Relaxed structures: MgZnO2

One point defect at a time was put into MgZnO2: O vacancy (site 3 of 4); Zn-on-Mg antisite (site 2 of 2); Zn vacancy (site 2 of 2). The perfect cell has 24 atoms. Its lattice was held, and the atoms relaxed.

MgZnO2 (Cmmm), relaxed in r2SCAN (our DFT code):
{"group": "Cmmm", "cell": {"a": 4.233, "b": 12.744, "c": 4.232}, "sites": [["Mg", "2c", 0, 0.5, 0.5], ["Mg", "4i", 0, 0.3342, 0], ["O", "2b", 0, 0.5, 0], ["O", "2d", 0, 0, 0.5], ["O", "4i", 0, 0.1694, 0], ["O", "4j", 0, 0.3361, 0.5], ["Zn", "2a", 0, 0, 0], ["Zn", "4j", 0, 0.1677, 0.5]]}

MgZnO2 (Cmmm), relaxed in PBEsol (our DFT code):
{"group": "Cmmm", "cell": {"a": 4.237, "b": 12.746, "c": 4.237}, "sites": [["Mg", "2c", 0, 0.5, 0.5], ["Mg", "4i", 0, 0.3342, 0], ["O", "2b", 0, 0.5, 0], ["O", "2d", 0, 0, 0.5], ["O", "4i", 0, 0.169, 0], ["O", "4j", 0, 0.3358, 0.5], ["Zn", "2a", 0, 0, 0], ["Zn", "4j", 0, 0.1678, 0.5]]}

MgZnO2 (Cmmm), relaxed in r2SCAN+D3(BJ)-ATM (our DFT code):
{"group": "Cmmm", "cell": {"a": 4.222, "b": 12.71, "c": 4.221}, "sites": [["Mg", "2c", 0, 0.5, 0.5], ["Mg", "4i", 0, 0.3342, 0], ["O", "2b", 0, 0.5, 0], ["O", "2d", 0, 0, 0.5], ["O", "4i", 0, 0.1694, 0], ["O", "4j", 0, 0.3362, 0.5], ["Zn", "2a", 0, 0, 0], ["Zn", "4j", 0, 0.1677, 0.5]]}

MgZnO2 (Cmmm), relaxed in PBEsol+D3(BJ) (SIESTA):
{"group": "Cmmm", "cell": {"a": 4.216, "b": 12.653, "c": 4.213}, "sites": [["Mg", "2c", 0, 0.5, 0.5], ["Mg", "4i", 0, 0.334, 0], ["O", "2b", 0, 0.5, 0], ["O", "2d", 0, 0, 0.5], ["O", "4i", 0, 0.1685, 0], ["O", "4j", 0, 0.3353, 0.5], ["Zn", "2a", 0, 0, 0], ["Zn", "4j", 0, 0.1675, 0.5]]}

A neutral O vacancy (site 3 of 4) in MgZnO2 (Cmmm), 24-atom cell, relaxed in r2SCAN (our DFT code):
{"group": "C2/m", "cell": {"a": 8.466, "b": 8.464, "c": 6.715, "beta": 108.37}, "sites": [["Mg", "4i", 0.236, 0.5, 0.9997], ["Mg", "8j", 0.1667, 0.2489, 0.6669], ["O", "2b", 0, 0.5, 0], ["O", "4e", 0.25, 0.25, 0], ["O", "4i", 0.1665, 0, 0.6731], ["O", "4i", 0.1704, 0.5, 0.6738], ["O", "8j", 0.0849, 0.2521, 0.3395], ["Zn", "4g", 0, 0.2295, 0], ["Zn", "4i", 0.077, 0, 0.313], ["Zn", "4i", 0.0853, 0.5, 0.3352]]}

A neutral O vacancy (site 3 of 4) in MgZnO2 (Cmmm), 24-atom cell, relaxed in PBEsol (our DFT code):
{"group": "C2/m", "cell": {"a": 8.473, "b": 8.473, "c": 6.716, "beta": 108.39}, "sites": [["Mg", "4i", 0.2365, 0.5, 0.9998], ["Mg", "8j", 0.1667, 0.2489, 0.6671], ["O", "2b", 0, 0.5, 0], ["O", "4e", 0.25, 0.25, 0], ["O", "4i", 0.1656, 0, 0.6722], ["O", "4i", 0.1711, 0.5, 0.6733], ["O", "8j", 0.0847, 0.2528, 0.3389], ["Zn", "4g", 0, 0.2298, 0], ["Zn", "4i", 0.0769, 0, 0.3128], ["Zn", "4i", 0.0854, 0.5, 0.3354]]}

A neutral O vacancy (site 3 of 4) in MgZnO2 (Cmmm), 24-atom cell, relaxed in r2SCAN+D3(BJ)-ATM (our DFT code):
{"group": "C2/m", "cell": {"a": 8.444, "b": 8.442, "c": 6.697, "beta": 108.37}, "sites": [["Mg", "4i", 0.2362, 0.5, 0.9998], ["Mg", "8j", 0.1667, 0.2488, 0.6669], ["O", "2b", 0, 0.5, 0], ["O", "4e", 0.25, 0.25, 0], ["O", "4i", 0.1665, 0, 0.673], ["O", "4i", 0.1704, 0.5, 0.6738], ["O", "8j", 0.0849, 0.252, 0.3395], ["Zn", "4g", 0, 0.2292, 0], ["Zn", "4i", 0.0768, 0, 0.3124], ["Zn", "4i", 0.0853, 0.5, 0.3351]]}

A neutral O vacancy (site 3 of 4) in MgZnO2 (Cmmm), 24-atom cell, relaxed in PBEsol+D3(BJ) (SIESTA):
{"group": "C2/m", "cell": {"a": 8.432, "b": 8.426, "c": 6.668, "beta": 108.43}, "sites": [["Mg", "4i", 0.2397, 0.5, 0.0004], ["Mg", "8j", 0.1667, 0.2492, 0.6671], ["O", "2b", 0, 0.5, 0], ["O", "4e", 0.25, 0.25, 0], ["O", "4i", 0.1658, 0, 0.6694], ["O", "4i", 0.1697, 0.5, 0.672], ["O", "8j", 0.0845, 0.252, 0.3379], ["Zn", "4g", 0, 0.2316, 0], ["Zn", "4i", 0.078, 0, 0.3159], ["Zn", "4i", 0.0847, 0.5, 0.3347]]}

A neutral Zn-on-Mg antisite (site 2 of 2) in MgZnO2 (Cmmm), 24-atom cell, relaxed in r2SCAN (our DFT code):
{"group": "C2/m", "cell": {"a": 8.466, "b": 8.464, "c": 6.715, "beta": 108.37}, "sites": [["Mg", "2b", 0, 0.5, 0], ["Mg", "8j", 0.0829, 0.2496, 0.3314], ["O", "4g", 0, 0.2527, 0], ["O", "4i", 0.082, 0.5, 0.3281], ["O", "4i", 0.0829, 0, 0.3312], ["O", "4i", 0.2481, 0.5, 0.9999], ["O", "8j", 0.1655, 0.2501, 0.6619], ["Zn", "2a", 0, 0, 0], ["Zn", "4e", 0.25, 0.25, 0], ["Zn", "4i", 0.1659, 0.5, 0.6641], ["Zn", "4i", 0.1668, 0, 0.6665]]}

A neutral Zn-on-Mg antisite (site 2 of 2) in MgZnO2 (Cmmm), 24-atom cell, relaxed in PBEsol (our DFT code):
{"group": "C2/m", "cell": {"a": 8.473, "b": 8.473, "c": 6.716, "beta": 108.39}, "sites": [["Mg", "2b", 0, 0.5, 0], ["Mg", "8j", 0.0828, 0.2493, 0.3311], ["O", "4g", 0, 0.2526, 0], ["O", "4i", 0.0821, 0.5, 0.3285], ["O", "4i", 0.083, 0, 0.3317], ["O", "4i", 0.2486, 0.5, 0.9998], ["O", "8j", 0.1656, 0.2501, 0.6625], ["Zn", "2a", 0, 0, 0], ["Zn", "4e", 0.25, 0.25, 0], ["Zn", "4i", 0.1658, 0.5, 0.6637], ["Zn", "4i", 0.1668, 0, 0.6666]]}

A neutral Zn-on-Mg antisite (site 2 of 2) in MgZnO2 (Cmmm), 24-atom cell, relaxed in r2SCAN+D3(BJ)-ATM (our DFT code):
{"group": "C2/m", "cell": {"a": 8.444, "b": 8.442, "c": 6.697, "beta": 108.37}, "sites": [["Mg", "2b", 0, 0.5, 0], ["Mg", "8j", 0.0829, 0.2496, 0.3314], ["O", "4g", 0, 0.2528, 0], ["O", "4i", 0.082, 0.5, 0.328], ["O", "4i", 0.0829, 0, 0.3312], ["O", "4i", 0.248, 0.5, 0.9998], ["O", "8j", 0.1654, 0.2501, 0.6618], ["Zn", "2a", 0, 0, 0], ["Zn", "4e", 0.25, 0.25, 0], ["Zn", "4i", 0.1658, 0.5, 0.6641], ["Zn", "4i", 0.1668, 0, 0.6665]]}

A neutral Zn-on-Mg antisite (site 2 of 2) in MgZnO2 (Cmmm), 24-atom cell, relaxed in PBEsol+D3(BJ) (SIESTA):
{"group": "C2/m", "cell": {"a": 8.432, "b": 8.426, "c": 6.668, "beta": 108.43}, "sites": [["Mg", "2b", 0, 0.5, 0], ["Mg", "8j", 0.0828, 0.2494, 0.3313], ["O", "4g", 0, 0.2521, 0], ["O", "4i", 0.0823, 0.5, 0.3294], ["O", "4i", 0.083, 0, 0.3323], ["O", "4i", 0.2487, 0.5, 0.9996], ["O", "8j", 0.1658, 0.25, 0.6634], ["Zn", "2a", 0, 0, 0], ["Zn", "4e", 0.25, 0.25, 0], ["Zn", "4i", 0.1662, 0.5, 0.6645], ["Zn", "4i", 0.1667, 0, 0.6667]]}

A neutral Zn vacancy (site 2 of 2) in MgZnO2 (Cmmm), 24-atom cell, spin-polarized, relaxed in r2SCAN (our DFT code):
{"group": "C2/m", "cell": {"a": 8.466, "b": 8.464, "c": 6.715, "beta": 108.37}, "sites": [["Mg", "4e", 0.25, 0.25, 0], ["Mg", "4i", 0.1649, 0, 0.6749], ["Mg", "4i", 0.1711, 0.5, 0.6711], ["O", "4g", 0, 0.2669, 0], ["O", "4i", 0.0856, 0.5, 0.3444], ["O", "4i", 0.0883, 0, 0.3512], ["O", "4i", 0.2318, 0.5, 0.9994], ["O", "8j", 0.1679, 0.25, 0.6719], ["Zn", "2b", 0, 0.5, 0], ["Zn", "8j", 0.0822, 0.2439, 0.3284]]}

A neutral Zn vacancy (site 2 of 2) in MgZnO2 (Cmmm), 24-atom cell, spin-polarized, relaxed in PBEsol (our DFT code):
{"group": "C2/m", "cell": {"a": 8.473, "b": 8.473, "c": 6.716, "beta": 108.39}, "sites": [["Mg", "4e", 0.25, 0.25, 0], ["Mg", "4i", 0.1651, 0, 0.6739], ["Mg", "4i", 0.1704, 0.5, 0.67], ["O", "4g", 0, 0.2671, 0], ["O", "4i", 0.0855, 0.5, 0.3436], ["O", "4i", 0.0879, 0, 0.3496], ["O", "4i", 0.2309, 0.5, 0.9993], ["O", "8j", 0.1678, 0.25, 0.6715], ["Zn", "2b", 0, 0.5, 0], ["Zn", "8j", 0.0824, 0.2439, 0.3293]]}

A neutral Zn vacancy (site 2 of 2) in MgZnO2 (Cmmm), 24-atom cell, spin-polarized, relaxed in r2SCAN+D3(BJ)-ATM (our DFT code):
{"group": "C2/m", "cell": {"a": 8.444, "b": 8.442, "c": 6.697, "beta": 108.37}, "sites": [["Mg", "4e", 0.25, 0.25, 0], ["Mg", "4i", 0.1648, 0, 0.675], ["Mg", "4i", 0.1712, 0.5, 0.6712], ["O", "4g", 0, 0.2665, 0], ["O", "4i", 0.0856, 0.5, 0.3443], ["O", "4i", 0.0882, 0, 0.3508], ["O", "4i", 0.2321, 0.5, 0.9994], ["O", "8j", 0.1679, 0.25, 0.6718], ["Zn", "2b", 0, 0.5, 0], ["Zn", "8j", 0.0822, 0.2439, 0.3283]]}

A neutral Zn vacancy (site 2 of 2) in MgZnO2 (Cmmm), 24-atom cell, spin-polarized, relaxed in PBEsol+D3(BJ) (SIESTA):
{"group": "C2/m", "cell": {"a": 8.432, "b": 8.426, "c": 6.668, "beta": 108.43}, "sites": [["Mg", "4e", 0.25, 0.25, 0], ["Mg", "4i", 0.1649, 0, 0.6736], ["Mg", "4i", 0.1707, 0.5, 0.6703], ["O", "4g", 0, 0.2651, 0], ["O", "4i", 0.0851, 0.5, 0.3421], ["O", "4i", 0.0876, 0, 0.3486], ["O", "4i", 0.2333, 0.5, 0.9994], ["O", "8j", 0.1675, 0.2501, 0.67], ["Zn", "2b", 0, 0.5, 0], ["Zn", "8j", 0.0826, 0.2446, 0.3303]]}
